Relaxed structures: CrTi2VC4

Biaxial strain was applied to CrTi2VC4 in the (100) plane. Positive strain is tensile. Indices refer to the conventional cell of the ordered crystal (C2/m). On the hexagonal axes of the simpler crystal in which V and Cr aren't told apart, (100) is of the type {0001}. The atoms and the rest of the lattice relaxed, so that the only stress is the imposed one.

CrTi2VC4 (C2/m), relaxed in PBEsol (VASP):
{"group": "C2/m", "cell": {"a": 9.836, "b": 2.946, "c": 5.103, "beta": 99.87}, "sites": [["C", "4i", 0.119, 0.5, 0.8752], ["C", "4i", 0.1198, 0, 0.3719], ["Cr", "2a", 0, 0, 0], ["Ti", "4i", 0.2492, 0, 0.7497], ["V", "2d", 0, 0.5, 0.5]]}

CrTi2VC4 (C2/m), -1.6% biaxial strain in the (100) plane, relaxed in r2SCAN (VASP):
{"group": "C2/m", "cell": {"a": 9.993, "b": 2.922, "c": 5.067, "beta": 99.62}, "sites": [["C", "4i", 0.1193, 0.5, 0.8747], ["C", "4i", 0.12, 0, 0.3728], ["Cr", "2a", 0, 0, 0], ["Ti", "4i", 0.2494, 0, 0.7498], ["V", "2d", 0, 0.5, 0.5]]}

CrTi2VC4 (C2/m), -1.6% biaxial strain in the (100) plane, relaxed in PBEsol (VASP):
{"group": "C2/m", "cell": {"a": 9.928, "b": 2.899, "c": 5.022, "beta": 99.63}, "sites": [["C", "4i", 0.1189, 0.5, 0.8753], ["C", "4i", 0.1199, 0, 0.3717], ["Cr", "2a", 0, 0, 0], ["Ti", "4i", 0.2489, 0, 0.7494], ["V", "2d", 0, 0.5, 0.5]]}

CrTi2VC4 (C2/m), -0.8% biaxial strain in the (100) plane, relaxed in r2SCAN (VASP):
{"group": "C2/m", "cell": {"a": 9.951, "b": 2.946, "c": 5.108, "beta": 99.73}, "sites": [["C", "4i", 0.1193, 0.5, 0.8746], ["C", "4i", 0.12, 0, 0.373], ["Cr", "2a", 0, 0, 0], ["Ti", "4i", 0.2495, 0, 0.7499], ["V", "2d", 0, 0.5, 0.5]]}

CrTi2VC4 (C2/m), -0.8% biaxial strain in the (100) plane, relaxed in PBEsol (VASP):
{"group": "C2/m", "cell": {"a": 9.882, "b": 2.923, "c": 5.062, "beta": 99.75}, "sites": [["C", "4i", 0.1189, 0.5, 0.8752], ["C", "4i", 0.1199, 0, 0.3718], ["Cr", "2a", 0, 0, 0], ["Ti", "4i", 0.2491, 0, 0.7496], ["V", "2d", 0, 0.5, 0.5]]}

CrTi2VC4 (C2/m), +0.8% biaxial strain in the (100) plane, relaxed in r2SCAN (VASP):
{"group": "C2/m", "cell": {"a": 9.866, "b": 2.994, "c": 5.19, "beta": 99.95}, "sites": [["C", "4i", 0.1194, 0.5, 0.8745], ["C", "4i", 0.1199, 0, 0.3731], ["Cr", "2a", 0, 0, 0], ["Ti", "4i", 0.2497, 0, 0.7503], ["V", "2d", 0, 0.5, 0.5]]}

CrTi2VC4 (C2/m), +0.8% biaxial strain in the (100) plane, relaxed in PBEsol (VASP):
{"group": "C2/m", "cell": {"a": 9.79, "b": 2.97, "c": 5.144, "beta": 99.99}, "sites": [["C", "4i", 0.119, 0.5, 0.8751], ["C", "4i", 0.1198, 0, 0.3719], ["Cr", "2a", 0, 0, 0], ["Ti", "4i", 0.2493, 0, 0.7499], ["V", "2d", 0, 0.5, 0.5]]}

CrTi2VC4 (C2/m), +1.6% biaxial strain in the (100) plane, relaxed in r2SCAN (VASP):
{"group": "C2/m", "cell": {"a": 9.824, "b": 3.017, "c": 5.231, "beta": 100.07}, "sites": [["C", "4i", 0.1194, 0.5, 0.8744], ["C", "4i", 0.1198, 0, 0.3732], ["Cr", "2a", 0, 0, 0], ["Ti", "4i", 0.2498, 0, 0.7505], ["V", "2d", 0, 0.5, 0.5]]}

CrTi2VC4 (C2/m), +1.6% biaxial strain in the (100) plane, relaxed in PBEsol (VASP):
{"group": "C2/m", "cell": {"a": 9.743, "b": 2.993, "c": 5.185, "beta": 100.12}, "sites": [["C", "4i", 0.119, 0.5, 0.875], ["C", "4i", 0.1197, 0, 0.372], ["Cr", "2a", 0, 0, 0], ["Ti", "4i", 0.2495, 0, 0.7501], ["V", "2d", 0, 0.5, 0.5]]}

CrTi2VC4 (C2/m), +1.6% biaxial strain in the (100) plane, other dimensions held, relaxed in r2SCAN (VASP):
{"group": "C2/m", "cell": {"a": 9.913, "b": 3.017, "c": 5.231, "beta": 100.0}, "sites": [["C", "4i", 0.1194, 0.5, 0.8744], ["C", "4i", 0.1199, 0, 0.3732], ["Cr", "2a", 0, 0, 0], ["Ti", "4i", 0.2498, 0, 0.7504], ["V", "2d", 0, 0.5, 0.5]]}

CrTi2VC4 (C2/m), +1.6% biaxial strain in the (100) plane, other dimensions held, relaxed in PBEsol (VASP):
{"group": "C2/m", "cell": {"a": 9.84, "b": 2.993, "c": 5.185, "beta": 100.02}, "sites": [["C", "4i", 0.119, 0.5, 0.875], ["C", "4i", 0.1197, 0, 0.372], ["Cr", "2a", 0, 0, 0], ["Ti", "4i", 0.2494, 0, 0.75], ["V", "2d", 0, 0.5, 0.5]]}
